Crystal record: Zr6RuTeSe (P-6)

This crystal was derived from Zr6RuTe2 (P-62m) by replacing 50% of the Te by Se in an ordered pattern.

Structure relaxed by r2SCAN in our DFT code. Relaxed separately: the hybrid HSE06 (our DFT code), PBEsol (our DFT code) and the machine-learned potential PET-OMat-S.

Computing times, on virtual CPUs of a shared AMD EPYC server
Method | k-points | One run
r2SCAN (our DFT code) | 4×4×8 | 50 s on 1 CPU
PBEsol (our DFT code) | 4×4×8 | 27 s on 1 CPU
rSCAN (GPAW) | 4×4×8 | not given
rMS-RPBEl (VASP) | 4×4×8 | not given
HSE06 (our DFT code) | 4×4×8 | 83 s on 4 CPUs
HSE12s (our DFT code) | 4×4×8 | 1.7 min on 4 CPUs
PET-OMat-S | n/a | under 1 s on 1 CPU
One run is the wall time to compute the 9-atom cell from scratch, at fixed geometry with those k-points, plus any analysis of its bands, orbitals and charges, which differs between methods.

HSE06 tends to make a metal's bands too wide and its moments too large, so a GGA is often nearer to measurement. The density of states is a broadened average over interpolated bands, and can be 20% or more from the value at the Fermi level itself.

The crystal is hexagonal (P-6). Its primitive cell in POSCAR format:
Zr6RuTeSe
1.0
7.7505 0 0
-3.8752 6.7121 0
0 0 3.5993
Zr Ru Se Te
6 1 1 1
Direct
0.403 0.9832 0
0.5802 0.597 0
0.0168 0.4198 0
0.7468 0.9946 0.5
0.2477 0.2532 0.5
0.0054 0.7523 0.5
0 0 0
0.3333 0.6667 0.5
0.6667 0.3333 0.5

Property | r2SCAN | HSE06 | PBEsol | PET-OMat-S
Formation energy (eV/atom) | −0.740 | −0.775 | −0.712 | −0.630
Volume per atom (Å³) | 20.80 | 20.53 | 20.13 | 20.90
Bulk modulus (GPa) | 123 | 128 | 129 | 109
Density of states within 0.4 eV of E_F (states/eV per atom) | 0.74 | 0.56 | 0.81 | n/a
Shear modulus (GPa) | 59 | 67 | 58 | 44
Debye temperature from elasticity (K) | 337 | 357 | 333 | 291

It has no band gap in r2SCAN, and the states at the Fermi level are mainly Zr d. It has none in HSE06 or HSE12s either.

At 0 K, PBEsol finds no imaginary vibration at the zone centre.